Relaxed structures: MgV2O6

Films of MgV2O6 with (010) faces were cut to different thicknesses. Each has the bulk's composition, and bare surfaces. The in-plane lattice was held at the bulk's, and all atoms relaxed.

The (010) surface of MgV2O6 (C2/m), 3.5 Å film, relaxed in PBEsol (VASP):
18
Lattice="7.0008 0.0003 0 -1.3862 9.7747 0 0 0 14.7303" pbc="T T F"
O 4.609 1.477 6.066
O 1.005 8.298 6.066
O 0.073 3 6.363
O 5.541 6.775 6.363
Mg 3.5 0 6.703
V 5.409 2.622 6.961
V 0.205 7.153 6.961
O 4.377 3.871 7.343
O 1.238 5.904 7.343
O 1.931 1.017 7.388
O 3.683 8.758 7.388
V 0.898 2.266 7.769
V 4.716 7.509 7.769
Mg 2.807 4.888 8.028
O 6.235 1.887 8.368
O -0.62 7.888 8.368
O 1.698 3.411 8.664
O 3.916 6.364 8.664

The (010) surface of MgV2O6 (C2/m), 5.2 Å film, relaxed in PBEsol (VASP):
27
Lattice="7.0008 0.0003 0 -1.3862 9.7747 0 0 0 16.4607" pbc="T T F"
O 4.149 3.8 5.702
O 1.466 5.975 5.702
V 5.004 2.73 6.671
Mg 2.807 4.888 6.713
V 0.611 7.045 6.671
O 4.282 1.264 6.768
O -0.181 2.611 6.773
O 5.795 7.164 6.773
O 1.333 8.511 6.768
Mg 3.5 0 8.23
O 1.703 1.122 8.23
V 0.827 2.5 8.23
O 4.652 3.472 8.23
O 1.932 3.821 8.23
O 3.683 5.954 8.23
O 0.963 6.303 8.23
V 4.788 7.275 8.23
O 3.912 8.653 8.23
O 4.282 1.264 9.693
O -0.181 2.611 9.688
Mg 2.807 4.888 9.748
O 5.795 7.164 9.688
O 1.333 8.511 9.693
V 5.004 2.73 9.79
V 0.611 7.045 9.79
O 4.149 3.8 10.758
O 1.466 5.975 10.758

The (010) surface of MgV2O6 (C2/m), 6.9 Å film, relaxed in PBEsol (VASP):
36
Lattice="7.0008 0.0003 0 -1.3862 9.7747 0 0 0 18.191" pbc="T T F"
O 4.344 3.907 6.189
O 1.271 5.868 6.189
O 0.126 2.652 6.377
O 5.488 7.123 6.377
O 4.629 1.262 6.807
V 5.372 2.723 6.789
V 0.242 7.052 6.789
O 0.986 8.514 6.807
Mg 2.807 4.888 6.893
O 2.001 1.328 7.788
O 3.613 8.447 7.788
Mg 3.5 0 7.973
V 0.912 2.525 8.009
V 4.703 7.25 8.009
O 1.826 3.91 8.342
O 3.789 5.865 8.342
O 5.861 3.028 8.465
O -0.246 6.747 8.465
O 0.447 1.86 9.726
O 5.168 7.915 9.726
O 4.482 0.977 9.849
O 1.133 8.798 9.849
V 5.396 2.363 10.182
Mg 2.807 4.888 10.218
V 0.219 7.412 10.182
O 4.306 3.56 10.403
O 1.308 6.215 10.403
Mg 3.5 0 11.298
V 0.935 2.165 11.402
O 1.679 3.626 11.384
O 3.936 6.149 11.384
V 4.679 7.61 11.402
O 6.181 2.236 11.814
O -0.567 7.539 11.814
O 1.964 0.98 12.002
O 3.651 8.795 12.002
